Relaxed structures: SnZrBr6

In SnZrBr6, every Zr atom was replaced by Ti or Hf. Each began in the structure of SnZrBr6, and the atoms and the lattice relaxed within its symmetry.

SnZrBr6 (C2/m), relaxed in rev-vdW-DF2 (VASP):
{"group": "C2/m", "cell": {"a": 6.994, "b": 11.427, "c": 6.896, "beta": 107.19}, "sites": [["Br", "4i", 0.2496, 0, 0.7816], ["Br", "8j", 0.2154, 0.1649, 0.2359], ["Sn", "2d", 0, 0.5, 0.5], ["Zr", "2a", 0, 0, 0]]}

SnZrBr6 (C2/m), relaxed in LDA (GPAW):
{"group": "C2/m", "cell": {"a": 6.826, "b": 11.043, "c": 6.772, "beta": 107.07}, "sites": [["Br", "4i", 0.2463, 0.5, 0.2175], ["Br", "8j", 0.2171, 0.1673, 0.237], ["Sn", "2d", 0, 0.5, 0.5], ["Zr", "2a", 0, 0, 0]]}

SnZrBr6 (C2/m), relaxed in vdW-DF (SIESTA):
{"group": "C2/m", "cell": {"a": 7.204, "b": 12.024, "c": 7.092, "beta": 107.24}, "sites": [["Br", "4i", 0.2452, 0, 0.7849], ["Br", "8j", 0.2131, 0.1594, 0.2334], ["Sn", "2d", 0, 0.5, 0.5], ["Zr", "2a", 0, 0, 0]]}

SnTiBr6 (C2/m), relaxed in rev-vdW-DF2 (VASP):
{"group": "C2/m", "cell": {"a": 6.839, "b": 11.173, "c": 6.726, "beta": 106.95}, "sites": [["Br", "4i", 0.2472, 0, 0.7882], ["Br", "8j", 0.207, 0.1625, 0.2307], ["Sn", "2d", 0, 0.5, 0.5], ["Ti", "2a", 0, 0, 0]]}

SnTiBr6 (C2/m), relaxed in r2SCAN+D3(BJ) (VASP):
{"group": "C2/m", "cell": {"a": 6.803, "b": 11.256, "c": 6.702, "beta": 106.8}, "sites": [["Br", "4i", 0.2444, 0, 0.7827], ["Br", "8j", 0.2098, 0.16, 0.2292], ["Sn", "2d", 0, 0.5, 0.5], ["Ti", "2a", 0, 0, 0]]}

SnTiBr6 (C2/m), relaxed in LDA (GPAW):
{"group": "C2/m", "cell": {"a": 6.663, "b": 10.801, "c": 6.604, "beta": 106.89}, "sites": [["Br", "4i", 0.2491, 0.5, 0.2121], ["Br", "8j", 0.2094, 0.1648, 0.2311], ["Sn", "2d", 0, 0.5, 0.5], ["Ti", "2a", 0, 0, 0]]}

SnTiBr6 (C2/m), relaxed in vdW-DF (SIESTA):
{"group": "C2/m", "cell": {"a": 7.068, "b": 11.831, "c": 6.937, "beta": 107.17}, "sites": [["Br", "4i", 0.2427, 0, 0.7918], ["Br", "8j", 0.2055, 0.1572, 0.2293], ["Sn", "2d", 0, 0.5, 0.5], ["Ti", "2a", 0, 0, 0]]}

SnHfBr6 (C2/m), relaxed in rev-vdW-DF2 (VASP) (doubtful: two programs disagree under rev-vdW-DF2):
{"group": "C2/m", "cell": {"a": 6.986, "b": 11.408, "c": 6.867, "beta": 107.09}, "sites": [["Br", "4i", 0.2492, 0, 0.7837], ["Br", "8j", 0.2119, 0.1642, 0.2344], ["Hf", "2a", 0, 0, 0], ["Sn", "2d", 0, 0.5, 0.5]]}

SnHfBr6 (C2/m), relaxed in r2SCAN+D3(BJ) (VASP) (doubtful: two programs disagree under rev-vdW-DF2):
{"group": "C2/m", "cell": {"a": 6.957, "b": 11.487, "c": 6.851, "beta": 106.89}, "sites": [["Br", "4i", 0.2467, 0, 0.7802], ["Br", "8j", 0.2136, 0.1616, 0.2329], ["Hf", "2a", 0, 0, 0], ["Sn", "2d", 0, 0.5, 0.5]]}

SnHfBr6 (C2/m), relaxed in LDA (GPAW):
{"group": "C2/m", "cell": {"a": 6.823, "b": 11.059, "c": 6.753, "beta": 107.01}, "sites": [["Br", "4i", 0.2472, 0.5, 0.2165], ["Br", "8j", 0.2144, 0.1665, 0.2352], ["Hf", "2a", 0, 0, 0], ["Sn", "2d", 0, 0.5, 0.5]]}

SnHfBr6 (C2/m), relaxed in vdW-DF (SIESTA):
{"group": "C2/m", "cell": {"a": 7.19, "b": 12.003, "c": 7.063, "beta": 107.12}, "sites": [["Br", "4i", 0.2448, 0, 0.7872], ["Br", "8j", 0.21, 0.1586, 0.2319], ["Hf", "2a", 0, 0, 0], ["Sn", "2d", 0, 0.5, 0.5]]}

SnTiBr6 (C2/m), held on the lattice of SnZrBr6, relaxed in HSE06+D3 (VASP):
{"group": "C2/m", "cell": {"a": 6.985, "b": 11.947, "c": 6.917, "beta": 106.92}, "sites": [["Br", "4i", 0.2303, 0, 0.7802], ["Br", "8j", 0.2116, 0.1485, 0.2205], ["Sn", "2d", 0, 0.5, 0.5], ["Ti", "2a", 0, 0, 0]]}

SnTiBr6 (C2/m), held on the lattice of SnZrBr6, relaxed in rev-vdW-DF2 (VASP):
{"group": "C2/m", "cell": {"a": 6.995, "b": 11.426, "c": 6.897, "beta": 107.19}, "sites": [["Br", "4i", 0.2365, 0, 0.7838], ["Br", "8j", 0.2102, 0.1577, 0.2251], ["Sn", "2d", 0, 0.5, 0.5], ["Ti", "2a", 0, 0, 0]]}

SnTiBr6 (C2/m), held on the lattice of SnZrBr6, relaxed in r2SCAN+D3(BJ) (VASP):
{"group": "C2/m", "cell": {"a": 6.969, "b": 11.504, "c": 6.884, "beta": 107.0}, "sites": [["Br", "4i", 0.2346, 0, 0.7799], ["Br", "8j", 0.2121, 0.1552, 0.2237], ["Sn", "2d", 0, 0.5, 0.5], ["Ti", "2a", 0, 0, 0]]}

SnTiBr6 (C2/m), held on the lattice of SnZrBr6, relaxed in LDA (GPAW):
{"group": "C2/m", "cell": {"a": 6.827, "b": 11.042, "c": 6.772, "beta": 107.08}, "sites": [["Br", "4i", 0.2359, 0, 0.7783], ["Br", "8j", 0.2142, 0.1598, 0.2234], ["Sn", "2d", 0, 0.5, 0.5], ["Ti", "2a", 0, 0, 0]]}

SnTiBr6 (C2/m), held on the lattice of SnZrBr6, relaxed in vdW-DF (SIESTA):
{"group": "C2/m", "cell": {"a": 7.204, "b": 12.026, "c": 7.091, "beta": 107.24}, "sites": [["Br", "4i", 0.2346, 0, 0.7905], ["Br", "8j", 0.2076, 0.1535, 0.2256], ["Sn", "2d", 0, 0.5, 0.5], ["Ti", "2a", 0, 0, 0]]}
